Relaxed structures: Sn6Ge2TeSe7

In Sn6Ge2TeSe7, every Ge atom was replaced by Cd or Pb. Each began in the structure of Sn6Ge2TeSe7, and the atoms and the lattice relaxed within its symmetry.

Sn6Cd2TeSe7 (I4/mmm), relaxed in PBEsol (VASP):
{"group": "I4/mmm", "cell": {"a": 5.91, "c": 23.752}, "sites": [["Cd", "4c", 0, 0.5, 0], ["Se", "2b", 0, 0, 0.5], ["Se", "4e", 0, 0, 0.252], ["Se", "8g", 0, 0.5, 0.123], ["Sn", "4d", 0, 0.5, 0.25], ["Sn", "4e", 0, 0, 0.1285], ["Sn", "4e", 0, 0, 0.3788], ["Te", "2a", 0, 0, 0]]}

Sn6Pb2TeSe7 (I4/mmm), relaxed in PBEsol (VASP):
{"group": "I4/mmm", "cell": {"a": 6.051, "c": 24.135}, "sites": [["Pb", "4c", 0, 0.5, 0], ["Se", "2b", 0, 0, 0.5], ["Se", "4e", 0, 0, 0.252], ["Se", "8g", 0, 0.5, 0.1272], ["Sn", "4d", 0, 0.5, 0.25], ["Sn", "4e", 0, 0, 0.1303], ["Sn", "4e", 0, 0, 0.3757], ["Te", "2a", 0, 0, 0]]}

Sn6Cd2TeSe7 (I4/mmm), held on the lattice of Sn6Ge2TeSe7, relaxed in r2SCAN (VASP):
{"group": "I4/mmm", "cell": {"a": 5.972, "c": 23.831}, "sites": [["Cd", "4c", 0, 0.5, 0], ["Se", "2b", 0, 0, 0.5], ["Se", "4e", 0, 0, 0.2518], ["Se", "8g", 0, 0.5, 0.1224], ["Sn", "4d", 0, 0.5, 0.25], ["Sn", "4e", 0, 0, 0.1283], ["Sn", "4e", 0, 0, 0.379], ["Te", "2a", 0, 0, 0]]}

Sn6Cd2TeSe7 (I4/mmm), held on the lattice of Sn6Ge2TeSe7, relaxed in PBEsol (VASP):
{"group": "I4/mmm", "cell": {"a": 5.903, "c": 23.558}, "sites": [["Cd", "4c", 0, 0.5, 0], ["Se", "2b", 0, 0, 0.5], ["Se", "4e", 0, 0, 0.2521], ["Se", "8g", 0, 0.5, 0.1228], ["Sn", "4d", 0, 0.5, 0.25], ["Sn", "4e", 0, 0, 0.1285], ["Sn", "4e", 0, 0, 0.3787], ["Te", "2a", 0, 0, 0]]}
